Relaxed structures: Zr4Al3C6

In Zr4Al3C6, every Zr atom was replaced by Ti, Nb, Hf or Ta. Each began in the structure of Zr4Al3C6, and the atoms and the lattice relaxed within its symmetry.

Ti4Al3C6 (P63/mmc), held on the lattice of Zr4Al3C6, relaxed in PBEsol (VASP):
{"group": "P6_3/mmc", "cell": {"a": 3.332, "c": 32.823}, "sites": [["Al", "2c", "1/3", "2/3", 0.25], ["Al", "4f", "1/3", "2/3", 0.6813], ["C", "2a", 0, 0, 0], ["C", "2d", "1/3", "2/3", 0.75], ["C", "4f", "1/3", "2/3", 0.1582], ["C", "4f", "1/3", "2/3", 0.5778], ["Ti", "4e", 0, 0, 0.1121], ["Ti", "4f", "1/3", "2/3", 0.0373]]}
